Relaxed structures: Bi2O2Se

Biaxial strain was applied to Bi2O2Se in the (001) plane. Positive strain is tensile. The atoms and the rest of the lattice relaxed, so that the only stress is the imposed one.

Bi2O2Se (I4/mmm), relaxed in PBE+D4 (CP2K):
{"group": "I4/mmm", "cell": {"a": 3.905, "c": 12.191}, "sites": [["Bi", "4e", 0, 0, 0.3552], ["O", "4d", 0, 0.5, 0.25], ["Se", "2a", 0, 0, 0]]}

Bi2O2Se (I4/mmm), +0.75% biaxial strain in the (001) plane, relaxed in PBEsol (VASP):
{"group": "I4/mmm", "cell": {"a": 3.903, "c": 12.079}, "sites": [["Bi", "4e", 0, 0, 0.354], ["O", "4d", 0, 0.5, 0.25], ["Se", "2a", 0, 0, 0]]}

Bi2O2Se (I4/mmm), +0.75% biaxial strain in the (001) plane, relaxed in PBE+D4 (CP2K):
{"group": "I4/mmm", "cell": {"a": 3.935, "c": 12.122}, "sites": [["Bi", "4e", 0, 0, 0.3548], ["O", "4d", 0, 0.5, 0.25], ["Se", "2a", 0, 0, 0]]}

Bi2O2Se (I4/mmm), +1.5% biaxial strain in the (001) plane, relaxed in PBEsol (VASP):
{"group": "I4/mmm", "cell": {"a": 3.932, "c": 12.012}, "sites": [["Bi", "4e", 0, 0, 0.3536], ["O", "4d", 0, 0.5, 0.25], ["Se", "2a", 0, 0, 0]]}

Bi2O2Se (I4/mmm), +1.5% biaxial strain in the (001) plane, relaxed in PBE+D4 (CP2K):
{"group": "I4/mmm", "cell": {"a": 3.964, "c": 12.057}, "sites": [["Bi", "4e", 0, 0, 0.3544], ["O", "4d", 0, 0.5, 0.25], ["Se", "2a", 0, 0, 0]]}

Bi2O2Se (I4/mmm), +2.25% biaxial strain in the (001) plane, relaxed in PBEsol (VASP):
{"group": "I4/mmm", "cell": {"a": 3.961, "c": 11.944}, "sites": [["Bi", "4e", 0, 0, 0.3531], ["O", "4d", 0, 0.5, 0.25], ["Se", "2a", 0, 0, 0]]}

Bi2O2Se (I4/mmm), +2.25% biaxial strain in the (001) plane, relaxed in PBE+D4 (CP2K):
{"group": "I4/mmm", "cell": {"a": 3.993, "c": 11.992}, "sites": [["Bi", "4e", 0, 0, 0.3539], ["O", "4d", 0, 0.5, 0.25], ["Se", "2a", 0, 0, 0]]}

Bi2O2Se (I4/mmm), +2.25% biaxial strain in the (001) plane, other dimensions held, relaxed in PBEsol (VASP):
{"group": "I4/mmm", "cell": {"a": 3.961, "c": 12.148}, "sites": [["Bi", "4e", 0, 0, 0.3522], ["O", "4d", 0, 0.5, 0.25], ["Se", "2a", 0, 0, 0]]}

Bi2O2Se (I4/mmm), +2.25% biaxial strain in the (001) plane, other dimensions held, relaxed in PBE+D4 (CP2K):
{"group": "I4/mmm", "cell": {"a": 3.993, "c": 12.188}, "sites": [["Bi", "4e", 0, 0, 0.3532], ["O", "4d", 0, 0.5, 0.25], ["Se", "2a", 0, 0, 0]]}
